Relaxed structures: HfSeS

In HfSeS, one Se atom in 16 (site 1 of 2) was replaced by As, Br or I. All runs used one cell of 48 atoms, in which the atoms and the lattice relaxed.

HfSeS (P-3m1), relaxed in r2SCAN+D3(BJ):
{"group": "P-3m1", "cell": {"a": 3.694, "c": 24.157}, "sites": [["Hf", "2c", 0, 0, 0.1293], ["Hf", "2c", 0, 0, 0.3794], ["S", "2d", "1/3", "2/3", 0.4376], ["S", "2d", "1/3", "2/3", 0.6789], ["Se", "2d", "1/3", "2/3", 0.1947], ["Se", "2d", "1/3", "2/3", 0.9361]]}

As substituting for Se (site 1 of 2) in HfSeS (P-3m1), 1 in 16, spin-polarized, relaxed in r2SCAN+D3(BJ):
{"group": "P3m1", "cell": {"a": 7.365, "c": 24.223}, "sites": [["As", "1a", 0, 0, 0.178], ["Hf", "1b", "1/3", "2/3", 0.2455], ["Hf", "1b", "1/3", "2/3", 0.5047], ["Hf", "1b", "1/3", "2/3", 0.7546], ["Hf", "1b", "1/3", "2/3", 0.9958], ["Hf", "3d", 0.3291, 0.1646, 0.2451], ["Hf", "3d", 0.3333, "1/6", 0.9954], ["Hf", "3d", 0.3333, 0.1667, 0.7546], ["Hf", "3d", 0.3333, 0.1667, 0.5047], ["S", "1a", 0, 0, 0.6962], ["S", "1a", 0, 0, 0.9371], ["S", "1c", "2/3", "1/3", 0.0537], ["S", "1c", "2/3", "1/3", 0.8128], ["S", "3d", 0.0002, 0.5001, 0.9372], ["S", "3d", 0.1664, 0.3328, 0.0538], ["S", "3d", 0.1667, 0.3333, 0.8128], ["S", "3d", 0.5, 0, 0.6962], ["Se", "1a", 0, 0, 0.4392], ["Se", "1c", "2/3", "1/3", 0.3109], ["Se", "1c", "2/3", "1/3", 0.5702], ["Se", "3d", 0, 0.5, 0.4392], ["Se", "3d", 0.001, 0.5005, 0.1797], ["Se", "3d", 0.1666, 0.3333, 0.5702], ["Se", "3d", 0.1675, 0.335, 0.3117]]}

As substituting for Se (site 1 of 2) in HfSeS (P-3m1), 1 in 16, spin-polarized, relaxed in PBE+D3(BJ):
{"group": "P3m1", "cell": {"a": 7.309, "c": 23.736}, "sites": [["As", "1a", 0, 0, 0.1755], ["Hf", "1b", "1/3", "2/3", 0.2457], ["Hf", "1b", "1/3", "2/3", 0.5041], ["Hf", "1b", "1/3", "2/3", 0.7546], ["Hf", "1b", "1/3", "2/3", 0.9968], ["Hf", "3d", 0.3295, 0.1648, 0.2449], ["Hf", "3d", 0.3333, 0.1666, 0.5042], ["Hf", "3d", 0.3333, 0.1667, 0.7546], ["Hf", "3d", 0.3334, 0.1667, 0.9958], ["S", "1a", 0, 0, 0.6941], ["S", "1a", 0, 0, 0.9354], ["S", "1c", "2/3", "1/3", 0.0562], ["S", "1c", "2/3", "1/3", 0.8149], ["S", "3d", 0.001, 0.5005, 0.9356], ["S", "3d", 0.1659, 0.3318, 0.0565], ["S", "3d", 0.1667, 0.3334, 0.8148], ["S", "3d", 0.5, 0.0001, 0.694], ["Se", "1a", 0, 0, 0.4362], ["Se", "1c", "2/3", "1/3", 0.3134], ["Se", "1c", "2/3", "1/3", 0.5723], ["Se", "3d", 0, 0.5, 0.4363], ["Se", "3d", 0.0011, 0.5006, 0.1772], ["Se", "3d", 0.1666, 0.3333, 0.5723], ["Se", "3d", 0.1674, 0.3348, 0.3141]]}

Br substituting for Se (site 1 of 2) in HfSeS (P-3m1), 1 in 16, spin-polarized, relaxed in r2SCAN+D3(BJ):
{"group": "P3m1", "cell": {"a": 7.371, "c": 24.218}, "sites": [["Br", "1a", 0, 0, 0.1776], ["Hf", "1b", "1/3", "2/3", 0.246], ["Hf", "1b", "1/3", "2/3", 0.5046], ["Hf", "1b", "1/3", "2/3", 0.7541], ["Hf", "1b", "1/3", "2/3", 0.995], ["Hf", "3d", 0.3332, 0.1666, 0.5045], ["Hf", "3d", 0.3333, 0.1667, 0.7541], ["Hf", "3d", 0.3335, 0.1668, 0.995], ["Hf", "3d", 0.3432, 0.1716, 0.2478], ["S", "1a", 0, 0, 0.6958], ["S", "1a", 0, 0, 0.9368], ["S", "1c", "2/3", "1/3", 0.0534], ["S", "1c", "2/3", "1/3", 0.8123], ["S", "3d", 0, 0.5, 0.6958], ["S", "3d", 0.0002, 0.5001, 0.9368], ["S", "3d", 0.1667, 0.3333, 0.8123], ["S", "3d", 0.1667, 0.3335, 0.0535], ["Se", "1a", 0, 0, 0.439], ["Se", "1c", "2/3", "1/3", 0.3143], ["Se", "1c", "2/3", "1/3", 0.5698], ["Se", "3d", 0.0002, 0.5001, 0.439], ["Se", "3d", 0.1653, 0.3307, 0.3112], ["Se", "3d", 0.1666, 0.3333, 0.5699], ["Se", "3d", 0.5011, 0.0022, 0.1806]]}

Br substituting for Se (site 1 of 2) in HfSeS (P-3m1), 1 in 16, spin-polarized, relaxed in PBE+D3(BJ):
{"group": "P3m1", "cell": {"a": 7.318, "c": 23.761}, "sites": [["Br", "1a", 0, 0, 0.1759], ["Hf", "1b", "1/3", "2/3", 0.2463], ["Hf", "1b", "1/3", "2/3", 0.5046], ["Hf", "1b", "1/3", "2/3", 0.7539], ["Hf", "1b", "1/3", "2/3", 0.9947], ["Hf", "3d", 0.3332, 0.1666, 0.5044], ["Hf", "3d", 0.3333, 0.1667, 0.7538], ["Hf", "3d", 0.3335, 0.1668, 0.995], ["Hf", "3d", 0.3427, 0.1714, 0.2482], ["S", "1a", 0, 0, 0.6935], ["S", "1a", 0, 0, 0.9348], ["S", "1c", "2/3", "1/3", 0.0556], ["S", "1c", "2/3", "1/3", 0.8141], ["S", "3d", 0, 0.5, 0.6935], ["S", "3d", 0.1666, 0.3333, 0.8141], ["S", "3d", 0.167, 0.334, 0.0555], ["S", "3d", 0.5001, 0.0001, 0.9348], ["Se", "1a", 0, 0, 0.4365], ["Se", "1c", "2/3", "1/3", 0.317], ["Se", "1c", "2/3", "1/3", 0.572], ["Se", "3d", 0.0004, 0.5002, 0.4365], ["Se", "3d", 0.1654, 0.3308, 0.314], ["Se", "3d", 0.1666, 0.3332, 0.5721], ["Se", "3d", 0.5011, 0.0022, 0.1785]]}

I substituting for Se (site 1 of 2) in HfSeS (P-3m1), 1 in 16, spin-polarized, relaxed in r2SCAN+D3(BJ):
{"group": "P3m1", "cell": {"a": 7.383, "c": 24.357}, "sites": [["Hf", "1b", "1/3", "2/3", 0.2485], ["Hf", "1b", "1/3", "2/3", 0.5056], ["Hf", "1b", "1/3", "2/3", 0.7534], ["Hf", "1b", "1/3", "2/3", 0.9923], ["Hf", "3d", 0.3332, 0.1666, 0.5055], ["Hf", "3d", 0.3333, "1/6", 0.7534], ["Hf", "3d", 0.3338, 0.1669, 0.9928], ["Hf", "3d", 0.3445, 0.1722, 0.2507], ["I", "1a", 0, 0, 0.1712], ["S", "1a", 0, 0, 0.6956], ["S", "1a", 0, 0, 0.9353], ["S", "1c", "2/3", "1/3", 0.0511], ["S", "1c", "2/3", "1/3", 0.8112], ["S", "3d", 0.1667, 0.3333, 0.8112], ["S", "3d", 0.1673, 0.3345, 0.0508], ["S", "3d", 0.5, 0, 0.6956], ["S", "3d", 0.5002, 0.0005, 0.9349], ["Se", "1a", 0, 0, 0.4405], ["Se", "1c", "2/3", "1/3", 0.3171], ["Se", "1c", "2/3", "1/3", 0.5703], ["Se", "3d", 0.0003, 0.5001, 0.4404], ["Se", "3d", 0.1654, 0.3308, 0.3132], ["Se", "3d", 0.1666, 0.3333, 0.5704], ["Se", "3d", 0.5011, 0.0022, 0.1837]]}

I substituting for Se (site 1 of 2) in HfSeS (P-3m1), 1 in 16, spin-polarized, relaxed in PBE+D3(BJ):
{"group": "P3m1", "cell": {"a": 7.329, "c": 23.88}, "sites": [["Hf", "1b", "1/3", "2/3", 0.2484], ["Hf", "1b", "1/3", "2/3", 0.5054], ["Hf", "1b", "1/3", "2/3", 0.7533], ["Hf", "1b", "1/3", "2/3", 0.9923], ["Hf", "3d", 0.3332, 0.1666, 0.5052], ["Hf", "3d", 0.3333, 0.1667, 0.7533], ["Hf", "3d", 0.3338, 0.1669, 0.9932], ["Hf", "3d", 0.344, 0.172, 0.2509], ["I", "1a", 0, 0, 0.1695], ["S", "1a", 0, 0, 0.6934], ["S", "1a", 0, 0, 0.9336], ["S", "1c", "2/3", "1/3", 0.0536], ["S", "1c", "2/3", "1/3", 0.8131], ["S", "3d", 0, 0.5, 0.6934], ["S", "3d", 0.1667, 0.3333, 0.8131], ["S", "3d", 0.1676, 0.3351, 0.0531], ["S", "3d", 0.5004, 0.0008, 0.9332], ["Se", "1a", 0, 0, 0.4377], ["Se", "1c", "2/3", "1/3", 0.3196], ["Se", "1c", "2/3", "1/3", 0.5723], ["Se", "3d", 0.0004, 0.5002, 0.4377], ["Se", "3d", 0.1656, 0.3311, 0.3158], ["Se", "3d", 0.1666, 0.3332, 0.5725], ["Se", "3d", 0.5011, 0.0022, 0.1813]]}
